Relaxed structures: Zr2NbCN2

Films of Zr2NbCN2 were cut with (10-10) or (11-20) faces. Each has the bulk's composition, and bare surfaces. Indices refer to the conventional cell of the ordered crystal (P-3m1). The in-plane lattice was held at the bulk's, and all atoms relaxed.

Zr2NbCN2 (P-3m1), relaxed in PBEsol:
{"group": "P-3m1", "cell": {"a": 3.211, "c": 7.813}, "sites": [["C", "1a", 0, 0, 0], ["N", "2d", "1/3", "2/3", 0.6562], ["Nb", "1b", 0, 0, 0.5], ["Zr", "2d", "1/3", "2/3", 0.1717]]}

The (10-10) surface of Zr2NbCN2 (P-3m1), 11.1 Å film, relaxed in r2SCAN:
24
Lattice="3.2368 0 0 0 7.87 0 0 0 23.1977" pbc="T T F"
Zr 0 1.492 6.623
N 0 4.95 6.702
C 1.618 0.151 7.316
Nb 1.618 4.141 7.432
Zr 0 6.663 8.206
N 0 2.688 8.356
Zr 1.618 1.357 9.331
N 1.618 5.175 9.262
Nb 0 3.858 10.174
C 0 7.854 10.181
Zr 1.618 6.522 11.106
N 1.618 2.715 11.171
N 0 5.155 12.026
Zr 0 1.348 12.092
C 1.618 0.016 13.016
Nb 1.618 4.012 13.024
N 0 2.695 13.936
Zr 0 6.513 13.867
N 1.618 5.182 14.842
Zr 1.618 1.207 14.992
Nb 0 3.729 15.766
C 0 7.719 15.882
N 1.618 2.92 16.496
Zr 1.618 6.378 16.575

The (10-10) surface of Zr2NbCN2 (P-3m1), 11.1 Å film, relaxed in PBEsol:
24
Lattice="3.2115 0 0 0 7.8126 0 0 0 23.1977" pbc="T T F"
Zr 0 1.453 6.65
N 0 4.9 6.732
C 1.606 0.136 7.34
Nb 1.606 4.089 7.495
Zr 0 6.588 8.248
N 0 2.647 8.362
Zr 1.606 1.345 9.34
N 1.606 5.159 9.276
Nb 0 3.845 10.158
C 0 7.797 10.196
Zr 1.606 6.468 11.113
N 1.606 2.705 11.167
N 0 5.108 12.031
Zr 0 1.345 12.085
C 1.606 0.016 13.002
Nb 1.606 3.967 13.039
N 0 2.653 13.921
Zr 0 6.468 13.858
N 1.606 5.165 14.836
Zr 1.606 1.225 14.95
Nb 0 3.724 15.703
C 0 7.676 15.858
N 1.606 2.913 16.466
Zr 1.606 6.36 16.548

The (11-20) surface of Zr2NbCN2 (P-3m1), 9.6 Å film, relaxed in r2SCAN:
36
Lattice="7.87 0 0 0 5.6064 0 0 0 21.0286" pbc="T T F"
C 0 2.803 6.426
Zr 6.489 0.925 6.553
N 2.757 0.978 6.634
N 5.113 4.628 6.634
Zr 1.381 4.681 6.553
Nb 3.935 2.803 6.85
C 0 0 7.995
Nb 3.935 0 7.998
Zr 1.289 1.903 7.989
Zr 6.581 3.704 7.989
N 5.267 1.811 8.067
N 2.603 3.796 8.067
Nb 3.935 2.803 9.608
Zr 6.536 0.911 9.71
C 0 2.803 9.71
Zr 1.335 4.695 9.71
N 2.719 0.947 9.758
N 5.151 4.659 9.758
C 0 0 11.319
Zr 1.335 1.892 11.319
N 5.151 1.856 11.271
Zr 6.536 3.714 11.319
N 2.719 3.75 11.271
Nb 3.935 0 11.42
Zr 6.581 0.901 13.039
N 2.603 0.993 12.962
C 0 2.803 13.033
Nb 3.935 2.803 13.031
N 5.267 4.614 12.962
Zr 1.289 4.706 13.039
Nb 3.935 0 14.179
N 5.113 1.825 14.395
N 2.757 3.781 14.395
Zr 1.381 1.878 14.475
Zr 6.489 3.728 14.475
C 0 0 14.603

The (11-20) surface of Zr2NbCN2 (P-3m1), 9.6 Å film, relaxed in PBEsol:
36
Lattice="7.8126 0 0 0 5.5624 0 0 0 21.0286" pbc="T T F"
C 0 2.781 6.457
Zr 6.44 0.911 6.585
N 2.74 0.98 6.638
N 5.073 4.583 6.638
Zr 1.373 4.651 6.585
Nb 3.906 2.781 6.855
C 0 0 8.021
Nb 3.906 0 8.023
Zr 1.284 1.887 8.021
Zr 6.529 3.676 8.021
N 5.217 1.806 8.085
N 2.595 3.756 8.085
Nb 3.906 2.781 9.631
Zr 6.483 0.905 9.713
C 0 2.781 9.716
Zr 1.329 4.658 9.713
N 2.703 0.937 9.754
N 5.109 4.625 9.754
C 0 0 11.313
N 5.109 1.844 11.274
Zr 1.329 1.876 11.316
N 2.703 3.719 11.274
Zr 6.483 3.686 11.316
Nb 3.906 0 11.398
N 2.595 0.975 12.944
N 5.217 4.587 12.944
Zr 6.529 0.895 13.008
C 0 2.781 13.008
Nb 3.906 2.781 13.006
Zr 1.284 4.668 13.008
Nb 3.906 0 14.173
N 5.073 1.802 14.391
Zr 1.373 1.87 14.444
Zr 6.44 3.692 14.444
N 2.74 3.761 14.391
C 0 0 14.572
